Relaxed structures: NiBi2F8

In a sheet of NiBi2F8, one Bi atom in 6 was replaced by Sn, Hf or Pb. All runs used one cell of 33 atoms, in which the atoms and the in-plane lattice relaxed.

A sheet of NiBi2F8, spin-polarized, relaxed in r2SCAN:
33
Lattice="1.8976 -10.2964 0 8.5469 6.8982 0 0 0 15.4592" pbc="T T F"
F 4.226 -6.318 6.316
F 3.594 -2.886 6.316
F 2.961 0.546 6.316
F 8.816 -3.698 6.708
F 8.184 -0.266 6.708
F 7.551 3.166 6.708
F 6.043 -4.209 6.766
F 5.41 -0.777 6.766
F 4.778 2.655 6.766
F 2.445 -8.421 6.869
F 1.812 -4.989 6.869
F 1.18 -1.557 6.869
Bi 4.579 -8.028 7.707
Ni 1.265 -6.864 7.73
Bi 3.946 -4.596 7.707
Ni 0.633 -3.432 7.73
Bi 3.314 -1.164 7.707
Ni 0 0 7.73
Bi 7.131 -2.234 7.752
Bi 6.498 1.198 7.752
Bi 5.866 4.63 7.752
F 9.265 -1.841 8.59
F 8.632 1.591 8.59
F 8 5.023 8.59
F 5.667 -6.053 8.693
F 5.034 -2.621 8.693
F 4.402 0.811 8.693
F 2.893 -6.564 8.752
F 2.261 -3.132 8.752
F 1.628 0.3 8.752
F 7.483 -3.944 9.143
F 6.851 -0.512 9.143
F 6.218 2.92 9.143

A sheet of NiBi2F8, spin-polarized, relaxed in PBEsol:
33
Lattice="1.8783 -10.1914 0 8.5591 6.8462 0 0 0 15.4592" pbc="T T F"
F 4.224 -6.247 6.24
F 3.598 -2.849 6.24
F 2.972 0.548 6.24
F 8.793 -3.648 6.737
F 8.167 -0.251 6.737
F 7.541 3.146 6.737
F 6.075 -4.149 6.772
F 5.449 -0.752 6.772
F 4.823 2.645 6.772
F 2.402 -8.339 6.85
F 1.776 -4.941 6.85
F 1.15 -1.544 6.85
Bi 4.561 -7.941 7.659
Ni 1.252 -6.794 7.73
Bi 3.935 -4.544 7.659
Ni 0.626 -3.397 7.73
Bi 3.309 -1.146 7.659
Ni 0 0 7.73
Bi 7.128 -2.199 7.8
Bi 6.502 1.198 7.8
Bi 5.876 4.596 7.8
F 9.287 -1.801 8.609
F 8.661 1.596 8.609
F 8.035 4.993 8.609
F 2.897 -6.491 8.722
F 5.615 -5.99 8.687
F 2.27 -3.094 8.722
F 4.989 -2.593 8.687
F 1.644 0.303 8.722
F 4.362 0.804 8.687
F 7.465 -3.893 9.219
F 6.839 -0.496 9.219
F 6.213 2.901 9.219

A sheet of NiBi2F8, spin-polarized, relaxed in r2SCAN+rVV10:
33
Lattice="1.8906 -10.2584 0 8.5104 6.8719 0 0 0 15.4592" pbc="T T F"
F 4.205 -6.296 6.331
F 3.574 -2.877 6.331
F 2.944 0.543 6.331
F 8.784 -3.685 6.693
F 8.154 -0.265 6.693
F 7.524 3.154 6.693
F 6.01 -4.196 6.76
F 5.379 -0.776 6.76
F 4.749 2.643 6.76
F 2.436 -8.39 6.871
F 1.806 -4.971 6.871
F 1.176 -1.551 6.871
Bi 4.559 -7.999 7.725
Ni 1.26 -6.839 7.73
Bi 3.929 -4.579 7.725
Ni 0.63 -3.419 7.73
Bi 7.102 -2.227 7.734
Bi 3.299 -1.16 7.725
Ni 0 0 7.73
Bi 6.472 1.193 7.734
Bi 5.842 4.612 7.734
F 9.225 -1.835 8.588
F 8.595 1.584 8.588
F 7.965 5.004 8.588
F 5.652 -6.03 8.699
F 5.022 -2.61 8.699
F 4.391 0.809 8.699
F 2.877 -6.541 8.767
F 2.247 -3.121 8.767
F 1.617 0.298 8.767
F 7.457 -3.929 9.128
F 6.827 -0.51 9.128
F 6.196 2.91 9.128

A sheet of NiBi2F8, spin-polarized, relaxed in HISS:
33
Lattice="1.9071 -10.348 0 8.5474 6.925 0 0 0 15.4592" pbc="T T F"
F 4.242 -6.351 6.342
F 3.606 -2.902 6.342
F 2.97 0.547 6.342
F 8.816 -3.725 6.731
F 8.18 -0.276 6.731
F 7.545 3.174 6.731
F 6.045 -4.236 6.783
F 5.409 -0.786 6.783
F 4.773 2.663 6.783
F 2.472 -8.461 6.885
F 1.836 -5.011 6.885
F 1.201 -1.562 6.885
Bi 4.595 -8.069 7.7
Ni 1.271 -6.899 7.73
Bi 3.959 -4.62 7.7
Ni 0.636 -3.449 7.73
Bi 3.323 -1.171 7.7
Ni 0 0 7.73
Bi 7.131 -2.252 7.76
Bi 6.496 1.197 7.76
Bi 5.86 4.646 7.76
F 9.254 -1.861 8.574
F 8.618 1.588 8.574
F 7.983 5.038 8.574
F 2.91 -6.597 8.728
F 5.681 -6.086 8.676
F 2.274 -3.147 8.728
F 5.045 -2.637 8.676
F 1.639 0.302 8.728
F 4.41 0.813 8.676
F 7.484 -3.97 9.117
F 6.848 -0.521 9.117
F 6.213 2.928 9.117

A sheet of NiBi2F8, spin-polarized, relaxed in HSE06:
33
Lattice="1.9064 -10.3441 0 8.5879 6.9305 0 0 0 15.4592" pbc="T T F"
F 4.26 -6.345 6.295
F 3.625 -2.897 6.295
F 2.989 0.551 6.295
F 8.84 -3.719 6.742
F 8.205 -0.27 6.742
F 7.569 3.178 6.742
F 6.088 -4.226 6.783
F 5.452 -0.778 6.783
F 4.817 2.67 6.783
F 2.463 -8.459 6.867
F 1.827 -5.011 6.867
F 1.192 -1.563 6.867
Bi 4.606 -8.064 7.671
Ni 1.271 -6.896 7.73
Bi 3.97 -4.616 7.671
Ni 0.635 -3.448 7.73
Bi 3.335 -1.168 7.671
Ni 0 0 7.73
Bi 7.16 -2.246 7.788
Bi 6.524 1.202 7.788
Bi 5.889 4.65 7.788
F 9.302 -1.851 8.592
F 8.667 1.597 8.592
F 8.032 5.045 8.592
F 2.925 -6.591 8.718
F 5.678 -6.084 8.676
F 2.29 -3.143 8.718
F 5.042 -2.636 8.676
F 1.654 0.305 8.718
F 4.407 0.812 8.676
F 7.505 -3.965 9.164
F 6.87 -0.517 9.164
F 6.234 2.932 9.164

Sn substituting for Bi in a sheet of NiBi2F8, 1 in 6, spin-polarized, not the ground state, relaxed in r2SCAN:
33
Lattice="1.8852 -10.2293 0 8.5058 6.856 0 0 0 15.4592" pbc="T T F"
F 4.214 -6.357 6.342
F 3.563 -2.869 6.339
F 2.928 0.622 6.342
F 8.772 -3.645 6.724
F 8.153 -0.286 6.724
F 4.673 2.624 6.742
F 7.516 3.148 6.667
F 6.015 -4.173 6.769
F 5.389 -0.776 6.769
F 2.483 -8.356 6.905
F 1.813 -4.968 6.854
F 1.18 -1.531 6.854
Sn 4.602 -7.966 7.621
Ni 1.906 -10.2 7.743
Ni 1.286 -6.839 7.743
Bi 3.913 -4.59 7.731
Bi 3.277 -1.137 7.731
Bi 6.464 1.193 7.732
Ni 9.133 3.446 7.711
Bi 5.836 4.6 7.732
Bi 7.083 -2.22 7.786
F 5.622 -6.094 8.648
F 9.229 -1.825 8.622
F 4.337 0.878 8.648
F 8.591 1.589 8.574
F 7.964 4.987 8.574
F 4.994 -2.605 8.73
F 2.898 -6.506 8.756
F 2.244 -3.112 8.756
F 1.645 0.292 8.756
F 6.203 2.906 9.127
F 7.43 -3.963 9.159
F 6.786 -0.468 9.159

Sn substituting for Bi in a sheet of NiBi2F8, 1 in 6, spin-polarized, not the ground state, relaxed in PBEsol:
33
Lattice="1.8647 -10.1179 0 8.5297 6.8028 0 0 0 15.4592" pbc="T T F"
F 4.22 -6.257 6.259
F 3.574 -2.828 6.263
F 2.955 0.605 6.259
F 7.514 3.128 6.709
F 1.779 -4.921 6.837
F 6.046 -4.113 6.779
F 8.756 -3.6 6.751
F 1.151 -1.514 6.837
F 5.426 -0.747 6.779
F 8.141 -0.26 6.751
F 4.759 2.621 6.755
F 2.403 -8.275 6.855
Sn 4.579 -7.874 7.589
Ni 1.882 -10.081 7.731
Ni 1.272 -6.773 7.731
Bi 3.909 -4.534 7.677
Ni 0.622 -3.373 7.717
Bi 3.279 -1.115 7.677
Bi 7.085 -2.181 7.83
Bi 6.475 1.198 7.792
Bi 5.855 4.561 7.792
F 9.26 -1.781 8.636
F 8.635 1.59 8.596
F 8.013 4.965 8.596
F 2.902 -6.468 8.714
F 5.576 -6.025 8.657
F 2.253 -3.072 8.727
F 4.956 -2.574 8.715
F 1.649 0.333 8.714
F 4.304 0.872 8.657
F 7.416 -3.894 9.239
F 6.784 -0.464 9.239
F 6.214 2.889 9.22

Sn substituting for Bi in a sheet of NiBi2F8, 1 in 6, spin-polarized, not the ground state, relaxed in r2SCAN+rVV10:
33
Lattice="1.8782 -10.1912 0 8.4703 6.8297 0 0 0 15.4592" pbc="T T F"
F 4.193 -6.329 6.356
F 3.546 -2.859 6.358
F 2.914 0.614 6.356
F 8.739 -3.634 6.708
F 8.122 -0.284 6.708
F 4.652 2.614 6.737
F 7.492 3.137 6.655
F 5.979 -4.161 6.764
F 5.355 -0.775 6.764
F 2.471 -8.326 6.899
F 1.809 -4.95 6.859
F 1.178 -1.524 6.859
Sn 4.575 -7.938 7.634
Ni 1.897 -10.164 7.741
Ni 1.28 -6.813 7.741
Ni 0.627 -3.397 7.714
Bi 6.437 1.189 7.716
Bi 5.812 4.581 7.716
Bi 3.899 -4.573 7.751
Bi 7.055 -2.212 7.77
Bi 3.265 -1.132 7.751
F 9.189 -1.819 8.617
F 8.555 1.58 8.573
F 7.93 4.971 8.573
F 5.606 -6.075 8.654
F 4.982 -2.594 8.738
F 4.325 0.88 8.654
F 2.887 -6.496 8.766
F 2.23 -3.101 8.775
F 1.633 0.305 8.766
F 7.402 -3.947 9.145
F 6.761 -0.467 9.145
F 6.185 2.896 9.115

Sn substituting for Bi in a sheet of NiBi2F8, 1 in 6, spin-polarized, not the ground state, relaxed in HISS:
33
Lattice="1.8955 -10.2847 0 8.5073 6.8849 0 0 0 15.4592" pbc="T T F"
F 4.224 -6.398 6.361
F 3.57 -2.887 6.365
F 2.929 0.627 6.361
F 4.652 2.63 6.721
F 7.515 3.157 6.675
F 6.029 -4.185 6.793
F 8.777 -3.663 6.758
F 5.404 -0.797 6.793
F 8.158 -0.306 6.758
F 1.837 -4.988 6.869
F 1.201 -1.541 6.869
F 2.53 -8.395 6.95
Sn 4.643 -8.006 7.584
Bi 3.915 -4.617 7.728
Bi 3.276 -1.147 7.728
Bi 6.468 1.188 7.726
Ni 9.135 3.456 7.707
Bi 5.835 4.624 7.726
Ni 1.916 -10.255 7.763
Ni 1.293 -6.877 7.763
Bi 7.078 -2.24 7.812
F 5.638 -6.142 8.607
F 9.226 -1.844 8.625
F 4.342 0.891 8.607
F 8.571 1.594 8.555
F 7.945 4.994 8.555
F 2.258 -3.129 8.733
F 5.005 -2.622 8.728
F 2.903 -6.496 8.751
F 1.661 0.248 8.751
F 7.436 -4.013 9.138
F 6.78 -0.456 9.138
F 6.19 2.913 9.081

Sn substituting for Bi in a sheet of NiBi2F8, 1 in 6, spin-polarized, not the ground state, relaxed in HSE06:
33
Lattice="1.8925 -10.2684 0 8.6041 6.8943 0 0 0 15.4592" pbc="T T F"
F 4.247 -6.307 6.27
F 2.981 0.561 6.27
F 3.593 -2.877 6.358
F 4.738 2.643 6.55
F 7.623 3.175 6.629
F 8.819 -3.594 6.825
F 8.22 -0.344 6.825
F 2.466 -8.393 6.923
F 1.847 -4.957 6.852
F 6.121 -4.069 6.868
F 1.22 -1.556 6.852
F 5.53 -0.862 6.868
Sn 2.897 2.303 7.456
Bi 3.896 -4.623 7.723
Ni 0.634 -3.422 7.684
Bi 3.253 -1.137 7.723
Bi 6.589 1.195 7.689
Bi 5.952 4.655 7.689
Ni 1.897 -10.174 7.79
Ni 1.299 -6.932 7.79
Bi 7.069 -2.236 7.994
F 5.662 -6.23 8.52
F 4.331 0.994 8.52
F 8.656 1.618 8.534
F 8.034 4.997 8.534
F 2.263 -3.122 8.738
F 9.362 -1.814 8.737
F 2.898 -6.44 8.756
F 1.674 0.204 8.756
F 5.021 -2.614 8.851
F 6.269 2.925 9.042
F 7.491 -4.129 9.23
F 6.788 -0.318 9.23

Hf substituting for Bi in a sheet of NiBi2F8, 1 in 6, spin-polarized, not the ground state, relaxed in r2SCAN:
33
Lattice="1.9073 -10.3488 0 8.3998 6.8982 0 0 0 15.4592" pbc="T T F"
F 4.25 -6.393 6.394
F 2.963 0.589 6.394
F 3.531 -2.916 6.514
F 4.541 2.62 6.65
F 2.681 -8.423 6.675
F 8.653 -3.806 6.687
F 7.999 -0.259 6.687
F 7.406 3.148 6.695
F 5.887 -4.265 6.832
F 5.251 -0.816 6.832
F 1.913 -5.108 6.94
F 1.238 -1.445 6.94
Hf 4.58 -8.073 7.553
Ni 1.942 -10.257 7.65
Ni 1.336 -6.973 7.65
Bi 6.995 -2.278 7.748
Bi 6.457 1.205 7.747
Bi 5.827 4.626 7.747
Bi 3.892 -4.664 7.841
Bi 3.245 -1.155 7.841
Ni 9.03 3.448 7.792
F 9.149 -1.881 8.468
F 5.513 -6.505 8.649
F 4.103 1.143 8.649
F 8.466 1.523 8.587
F 7.817 5.045 8.587
F 3.086 -6.962 8.652
F 1.673 0.706 8.652
F 2.265 -3.149 8.838
F 4.962 -2.652 8.784
F 7.316 -4.022 9.129
F 6.673 -0.534 9.129
F 6.18 2.922 9.141

Hf substituting for Bi in a sheet of NiBi2F8, 1 in 6, spin-polarized, not the ground state, relaxed in PBEsol:
33
Lattice="1.8913 -10.2622 0 8.3977 6.8531 0 0 0 15.4592" pbc="T T F"
F 4.254 -6.36 6.349
F 2.968 0.617 6.349
F 3.533 -2.886 6.432
F 2.656 -8.353 6.688
F 8.628 -3.755 6.709
F 7.984 -0.258 6.709
F 4.575 2.612 6.688
F 7.385 3.13 6.709
F 5.913 -4.225 6.827
F 5.28 -0.786 6.827
F 1.879 -5.066 6.906
F 1.21 -1.438 6.906
Hf 4.56 -8.002 7.548
Ni 1.924 -10.179 7.653
Ni 1.321 -6.907 7.653
Bi 3.874 -4.618 7.789
Bi 6.998 -2.247 7.782
Bi 3.234 -1.146 7.789
Bi 6.441 1.202 7.787
Ni 9.01 3.429 7.784
Bi 5.816 4.593 7.787
F 9.159 -1.849 8.485
F 3.071 -6.877 8.64
F 1.678 0.678 8.64
F 8.482 1.537 8.592
F 7.842 5.008 8.592
F 5.474 -6.428 8.652
F 4.083 1.116 8.652
F 2.255 -3.121 8.799
F 4.908 -2.632 8.77
F 7.299 -3.977 9.189
F 6.663 -0.523 9.189
F 6.16 2.904 9.206

Hf substituting for Bi in a sheet of NiBi2F8, 1 in 6, spin-polarized, not the ground state, relaxed in r2SCAN+rVV10:
33
Lattice="1.9007 -10.3131 0 8.3573 6.8719 0 0 0 15.4592" pbc="T T F"
F 4.225 -6.372 6.403
F 2.942 0.584 6.403
F 3.512 -2.907 6.528
F 4.52 2.61 6.644
F 2.66 -8.396 6.686
F 8.614 -3.787 6.676
F 7.965 -0.266 6.676
F 7.378 3.137 6.681
F 5.855 -4.254 6.826
F 5.22 -0.813 6.826
F 1.906 -5.085 6.942
F 1.235 -1.445 6.942
Hf 4.558 -8.046 7.559
Ni 1.934 -10.225 7.657
Ni 1.33 -6.946 7.657
Bi 6.965 -2.271 7.737
Bi 6.423 1.2 7.73
Bi 5.795 4.607 7.73
Ni 8.989 3.434 7.789
Bi 3.874 -4.648 7.856
Bi 3.229 -1.152 7.856
F 9.101 -1.877 8.479
F 5.498 -6.481 8.649
F 4.093 1.14 8.649
F 8.429 1.509 8.583
F 7.779 5.033 8.583
F 3.073 -6.939 8.665
F 1.664 0.704 8.665
F 4.94 -2.644 8.787
F 2.253 -3.139 8.852
F 7.278 -4.015 9.117
F 6.636 -0.529 9.117
F 6.153 2.911 9.128

Hf substituting for Bi in a sheet of NiBi2F8, 1 in 6, spin-polarized, not the ground state, relaxed in HISS:
33
Lattice="1.9176 -10.4047 0 8.3955 6.9264 0 0 0 15.4592" pbc="T T F"
F 4.314 -6.524 6.408
F 3.503 -2.94 6.44
F 2.983 0.697 6.408
F 8.642 -3.808 6.671
F 7.995 -0.298 6.671
F 2.603 -8.485 6.753
F 1.99 -5.359 6.848
F 5.886 -4.334 6.808
F 1.228 -1.22 6.848
F 5.233 -0.788 6.808
F 4.626 2.646 6.799
F 7.366 3.15 6.804
Ni 1.922 -10.255 7.649
Hf 4.637 -8.11 7.644
Ni 1.336 -7.075 7.649
Bi 3.867 -4.697 7.74
Bi 6.925 -2.31 7.689
Bi 3.217 -1.17 7.74
Ni 0.643 -3.468 7.803
Bi 6.514 1.198 7.828
Bi 5.874 4.671 7.828
F 9.11 -1.907 8.462
F 8.541 1.213 8.625
F 7.773 5.38 8.625
F 3.09 -7.012 8.662
F 5.521 -6.527 8.706
F 2.332 -3.156 8.741
F 4.925 -2.678 8.662
F 1.666 0.717 8.662
F 4.109 1.13 8.706
F 7.244 -3.975 9.103
F 6.63 -0.64 9.103
F 6.286 2.952 9.185

Hf substituting for Bi in a sheet of NiBi2F8, 1 in 6, spin-polarized, not the ground state, relaxed in HSE06:
33
Lattice="1.9192 -10.4138 0 8.4338 6.9381 0 0 0 15.4592" pbc="T T F"
F 4.335 -6.542 6.385
F 3.522 -2.94 6.399
F 2.998 0.715 6.385
F 2.598 -8.494 6.74
F 8.664 -3.799 6.677
F 8.02 -0.304 6.677
F 1.989 -5.37 6.825
F 5.924 -4.336 6.808
F 1.224 -1.216 6.825
F 5.269 -0.78 6.808
F 4.655 2.652 6.807
F 7.396 3.158 6.8
Ni 1.925 -10.257 7.643
Hf 4.656 -8.115 7.643
Ni 1.34 -7.087 7.643
Bi 3.877 -4.701 7.714
Bi 6.955 -2.307 7.719
Bi 3.226 -1.168 7.714
Bi 6.543 1.202 7.845
Ni 9.07 3.466 7.799
Bi 5.902 4.681 7.845
F 9.151 -1.903 8.484
F 8.59 1.227 8.631
F 7.824 5.387 8.631
F 3.103 -7.014 8.657
F 5.529 -6.528 8.711
F 2.333 -3.159 8.726
F 4.924 -2.682 8.67
F 1.678 0.717 8.657
F 4.118 1.127 8.711
F 7.269 -3.985 9.141
F 6.65 -0.628 9.141
F 6.314 2.958 9.214

Pb substituting for Bi in a sheet of NiBi2F8, 1 in 6, spin-polarized, not the ground state, relaxed in r2SCAN:
33
Lattice="1.8877 -10.2424 0 8.5769 6.8759 0 0 0 15.4592" pbc="T T F"
F 4.218 -6.114 6.219
F 3.02 0.388 6.219
F 3.594 -2.868 6.385
F 4.874 2.663 6.651
F 7.607 3.167 6.708
F 2.318 -8.398 6.782
F 6.056 -4.113 6.84
F 8.814 -3.637 6.752
F 5.45 -0.826 6.84
F 8.197 -0.288 6.752
F 1.818 -4.968 6.895
F 1.187 -1.539 6.895
Pb 4.611 -7.975 7.501
Ni 1.88 -10.186 7.724
Ni 1.272 -6.884 7.724
Ni 0.639 -3.412 7.746
Bi 6.53 1.205 7.734
Bi 5.901 4.616 7.734
Bi 3.938 -4.588 7.751
Bi 3.302 -1.138 7.751
Bi 7.094 -2.223 7.888
F 5.665 -6.114 8.616
F 4.372 0.904 8.616
F 8.667 1.562 8.585
F 8.025 5.045 8.585
F 2.905 -6.606 8.691
F 9.327 -1.811 8.657
F 1.617 0.38 8.691
F 2.239 -3.117 8.794
F 5.042 -2.601 8.802
F 6.272 2.921 9.126
F 7.475 -3.998 9.212
F 6.818 -0.428 9.212

Pb substituting for Bi in a sheet of NiBi2F8, 1 in 6, spin-polarized, not the ground state, relaxed in PBEsol:
33
Lattice="1.8653 -10.121 0 8.6772 6.8316 0 0 0 15.4592" pbc="T T F"
F 4.225 -5.816 6.041
F 3.118 0.193 6.041
F 3.636 -2.818 6.338
F 5.094 2.683 6.592
F 2.141 -8.326 6.771
F 8.85 -3.53 6.839
F 8.253 -0.294 6.839
F 7.724 3.168 6.764
F 1.752 -4.863 6.877
F 6.163 -3.978 6.892
F 1.147 -1.579 6.877
F 5.583 -0.834 6.892
Pb 4.617 -7.87 7.213
Bi 3.955 -4.529 7.713
Bi 3.324 -1.105 7.713
Ni 0.635 -3.371 7.761
Ni 10.504 -3.243 7.754
Ni 9.901 0.027 7.754
Bi 6.557 1.208 7.775
Bi 5.935 4.582 7.775
Bi 7.123 -2.176 8.058
F 5.69 -5.999 8.528
F 4.421 0.886 8.528
F 2.884 -6.491 8.608
F 1.624 0.346 8.608
F 8.809 1.582 8.62
F 8.172 5.036 8.62
F 2.213 -3.08 8.786
F 9.45 -1.747 8.752
F 5.04 -2.559 8.863
F 6.314 2.908 9.19
F 7.521 -3.99 9.346
F 6.848 -0.338 9.346

Pb substituting for Bi in a sheet of NiBi2F8, 1 in 6, spin-polarized, not the ground state, relaxed in r2SCAN+rVV10:
33
Lattice="1.8806 -10.204 0 8.5375 6.8488 0 0 0 15.4592" pbc="T T F"
F 4.195 -6.103 6.237
F 2.997 0.395 6.237
F 3.574 -2.858 6.396
F 8.781 -3.629 6.733
F 8.164 -0.281 6.733
F 4.839 2.65 6.652
F 7.574 3.154 6.696
F 2.319 -8.365 6.787
F 6.021 -4.11 6.828
F 5.413 -0.816 6.828
F 1.811 -4.95 6.897
F 1.181 -1.532 6.897
Pb 4.584 -7.947 7.524
Ni 1.876 -10.154 7.723
Ni 1.267 -6.851 7.723
Ni 0.636 -3.4 7.748
Bi 6.498 1.201 7.722
Bi 5.872 4.596 7.722
Bi 3.924 -4.57 7.766
Bi 3.29 -1.134 7.766
Bi 7.073 -2.213 7.858
F 5.647 -6.092 8.628
F 9.277 -1.807 8.648
F 4.358 0.903 8.628
F 8.627 1.557 8.586
F 7.988 5.023 8.586
F 2.892 -6.585 8.709
F 1.609 0.38 8.709
F 2.228 -3.106 8.806
F 5.026 -2.591 8.796
F 6.248 2.91 9.118
F 7.446 -3.973 9.195
F 6.794 -0.436 9.195

Pb substituting for Bi in a sheet of NiBi2F8, 1 in 6, spin-polarized, not the ground state, relaxed in HISS:
33
Lattice="1.8969 -10.2927 0 8.5514 6.8972 0 0 0 15.4592" pbc="T T F"
F 4.224 -6.186 6.269
F 3.005 0.424 6.269
F 3.588 -2.886 6.431
F 4.81 2.66 6.644
F 7.576 3.17 6.715
F 2.417 -8.423 6.782
F 8.788 -3.684 6.767
F 8.162 -0.287 6.767
F 1.845 -4.993 6.93
F 6.032 -4.145 6.861
F 1.209 -1.539 6.93
F 5.423 -0.839 6.861
Pb 4.627 -8.016 7.487
Ni 1.898 -10.23 7.717
Ni 1.289 -6.92 7.717
Bi 6.518 1.205 7.732
Bi 5.887 4.629 7.732
Bi 3.937 -4.62 7.763
Ni 0.634 -3.431 7.761
Bi 3.296 -1.142 7.763
Bi 7.073 -2.244 7.881
F 5.647 -6.197 8.587
F 9.301 -1.833 8.613
F 4.332 0.941 8.587
F 8.606 1.585 8.574
F 7.974 5.018 8.574
F 2.97 -6.663 8.663
F 1.664 0.422 8.663
F 2.248 -3.133 8.791
F 5.051 -2.617 8.8
F 6.235 2.923 9.092
F 7.459 -4.034 9.176
F 6.795 -0.434 9.176

Pb substituting for Bi in a sheet of NiBi2F8, 1 in 6, spin-polarized, not the ground state, relaxed in HSE06:
33
Lattice="1.8978 -10.2976 0 8.5948 6.9077 0 0 0 15.4592" pbc="T T F"
F 4.243 -6.188 6.226
F 3.024 0.429 6.226
F 3.611 -2.884 6.376
F 4.862 2.671 6.663
F 7.603 3.176 6.728
F 2.403 -8.43 6.776
F 8.82 -3.685 6.773
F 8.192 -0.278 6.773
F 1.837 -4.992 6.906
F 6.078 -4.147 6.852
F 1.201 -1.546 6.906
F 5.466 -0.824 6.852
Pb 4.639 -8.018 7.486
Ni 1.897 -10.238 7.718
Ni 1.285 -6.921 7.718
Bi 3.95 -4.617 7.728
Bi 3.31 -1.143 7.728
Ni 0.637 -3.432 7.757
Bi 6.55 1.211 7.764
Bi 5.918 4.636 7.764
Bi 7.105 -2.24 7.893
F 5.651 -6.184 8.599
F 9.343 -1.827 8.627
F 4.341 0.927 8.599
F 8.662 1.592 8.592
F 8.028 5.033 8.592
F 2.971 -6.651 8.661
F 1.67 0.408 8.661
F 2.266 -3.131 8.775
F 5.051 -2.618 8.787
F 6.262 2.929 9.142
F 7.484 -4.02 9.215
F 6.825 -0.441 9.215
